Relaxed structures: Sn5SiC6

In Sn5SiC6, one C atom in 18 (site 3 of 3) was replaced by B, N or P. All runs used one cell of 36 atoms, in which the atoms and the lattice relaxed.

Sn5SiC6 (P31m), relaxed in r2SCAN (VASP):
{"group": "P31m", "cell": {"a": 6.03, "c": 5.698}, "sites": [["C", "1a", 0, 0, 0.3333], ["C", "2b", "1/3", "2/3", 0.3821], ["C", "3c", 0, 0.2985, 0.8848], ["Si", "1a", 0, 0, 0.9992], ["Sn", "2b", "1/3", "2/3", 0.0008], ["Sn", "3c", 0, 0.3231, 0.499]]}

B substituting for C (site 3 of 3) in Sn5SiC6 (P31m), 1 in 18, relaxed in r2SCAN (VASP):
{"group": "R3", "cell": {"a": 10.459, "c": 17.188}, "sites": [["B", "3a", 0, 0, 0.7625], ["C", "3a", 0, 0, 0.095], ["C", "3a", 0, 0, 0.4285], ["C", "9b", 0.0008, 0.667, 0.1113], ["C", "9b", 0.0018, 0.3342, 0.095], ["C", "9b", 0.1979, 0.7666, 0.5958], ["C", "9b", 0.1987, 0.768, 0.2596], ["C", "9b", 0.1992, 0.7664, 0.9272], ["Si", "9b", 0, 0.6665, 0.2224], ["Sn", "3a", 0, 0, 0.2217], ["Sn", "3a", 0, 0, 0.5558], ["Sn", "3a", 0, 0, 0.8898], ["Sn", "9b", 0.0014, 0.3341, 0.5549], ["Sn", "9b", 0.2149, 0.7754, 0.3876], ["Sn", "9b", 0.215, 0.775, 0.723], ["Sn", "9b", 0.215, 0.7736, 0.0554]]}

B substituting for C (site 3 of 3) in Sn5SiC6 (P31m), 1 in 18, relaxed in PBEsol (VASP):
{"group": "R3", "cell": {"a": 10.425, "c": 17.138}, "sites": [["B", "3a", 0, 0, 0.7624], ["C", "3a", 0, 0, 0.0951], ["C", "3a", 0, 0, 0.4286], ["C", "9b", 0.0008, 0.667, 0.1111], ["C", "9b", 0.0018, 0.3342, 0.0951], ["C", "9b", 0.1985, 0.7667, 0.5958], ["C", "9b", 0.1993, 0.7682, 0.2596], ["C", "9b", 0.1997, 0.7667, 0.9272], ["Si", "9b", 0.0002, 0.6668, 0.5558], ["Sn", "3a", 0, 0, 0.2217], ["Sn", "3a", 0, 0, 0.5559], ["Sn", "3a", 0, 0, 0.8898], ["Sn", "9b", 0.0015, 0.3341, 0.5549], ["Sn", "9b", 0.2149, 0.7754, 0.3875], ["Sn", "9b", 0.2151, 0.7737, 0.0554], ["Sn", "9b", 0.2151, 0.7751, 0.7229]]}

N substituting for C (site 3 of 3) in Sn5SiC6 (P31m), 1 in 18, relaxed in r2SCAN (VASP):
{"group": "R3", "cell": {"a": 10.448, "c": 17.139}, "sites": [["C", "3a", 0, 0, 0.0947], ["C", "3a", 0, 0, 0.428], ["C", "9b", 0.0005, 0.6668, 0.4447], ["C", "9b", 0.0009, 0.3341, 0.4283], ["C", "9b", 0.1988, 0.7664, 0.5941], ["C", "9b", 0.1989, 0.7661, 0.9273], ["C", "9b", 0.1991, 0.7663, 0.2602], ["N", "3a", 0, 0, 0.7628], ["Si", "9b", 0, 0.6665, 0.5559], ["Sn", "3a", 0, 0, 0.2219], ["Sn", "3a", 0, 0, 0.5549], ["Sn", "3a", 0, 0, 0.8904], ["Sn", "9b", 0.0002, 0.3337, 0.5552], ["Sn", "9b", 0.2147, 0.7743, 0.3885], ["Sn", "9b", 0.2152, 0.7746, 0.7226], ["Sn", "9b", 0.2155, 0.7745, 0.0557]]}

N substituting for C (site 3 of 3) in Sn5SiC6 (P31m), 1 in 18, relaxed in PBEsol (VASP):
{"group": "R3", "cell": {"a": 10.417, "c": 17.089}, "sites": [["C", "3a", 0, 0, 0.4281], ["C", "3a", 0, 0, 0.7614], ["C", "9b", 0.0004, 0.6667, 0.7778], ["C", "9b", 0.0008, 0.334, 0.7617], ["C", "9b", 0.1993, 0.7666, 0.9274], ["C", "9b", 0.1994, 0.7664, 0.2607], ["C", "9b", 0.1995, 0.7664, 0.5937], ["N", "3a", 0, 0, 0.0962], ["Si", "9b", 0, 0.6665, 0.8892], ["Sn", "3a", 0, 0, 0.2239], ["Sn", "3a", 0, 0, 0.5552], ["Sn", "3a", 0, 0, 0.8883], ["Sn", "9b", 0.0001, 0.3337, 0.8886], ["Sn", "9b", 0.2147, 0.7745, 0.7218], ["Sn", "9b", 0.2153, 0.7746, 0.0558], ["Sn", "9b", 0.2156, 0.7745, 0.389]]}

P substituting for C (site 3 of 3) in Sn5SiC6 (P31m), 1 in 18, relaxed in r2SCAN (VASP):
{"group": "R3", "cell": {"a": 10.568, "c": 17.265}, "sites": [["C", "3a", 0, 0, 0.4271], ["C", "3a", 0, 0, 0.7624], ["C", "9b", 0.0002, 0.3366, 0.0951], ["C", "9b", 0.0004, 0.6644, 0.1117], ["C", "9b", 0.1958, 0.7671, 0.9295], ["C", "9b", 0.1976, 0.7687, 0.5915], ["C", "9b", 0.1985, 0.766, 0.2601], ["P", "3a", 0, 0, 0.0944], ["Si", "9b", 0.0009, 0.6668, 0.2222], ["Sn", "3a", 0, 0, 0.2372], ["Sn", "3a", 0, 0, 0.555], ["Sn", "3a", 0, 0, 0.8898], ["Sn", "9b", 0.0004, 0.3321, 0.2213], ["Sn", "9b", 0.2016, 0.7876, 0.717], ["Sn", "9b", 0.2143, 0.7754, 0.0575], ["Sn", "9b", 0.216, 0.774, 0.3888]]}

P substituting for C (site 3 of 3) in Sn5SiC6 (P31m), 1 in 18, relaxed in PBEsol (VASP):
{"group": "R3", "cell": {"a": 10.534, "c": 17.213}, "sites": [["C", "3a", 0, 0, 0.0938], ["C", "3a", 0, 0, 0.4292], ["C", "9b", 0.0003, 0.3366, 0.7619], ["C", "9b", 0.0004, 0.6644, 0.7781], ["C", "9b", 0.1962, 0.7674, 0.5962], ["C", "9b", 0.1983, 0.7689, 0.258], ["C", "9b", 0.1989, 0.7662, 0.9268], ["P", "3a", 0, 0, 0.7613], ["Si", "9b", 0.0008, 0.6668, 0.8889], ["Sn", "3a", 0, 0, 0.2217], ["Sn", "3a", 0, 0, 0.5566], ["Sn", "3a", 0, 0, 0.9044], ["Sn", "9b", 0.0004, 0.3319, 0.8881], ["Sn", "9b", 0.2016, 0.7877, 0.3834], ["Sn", "9b", 0.2143, 0.7754, 0.7241], ["Sn", "9b", 0.2162, 0.7741, 0.0554]]}
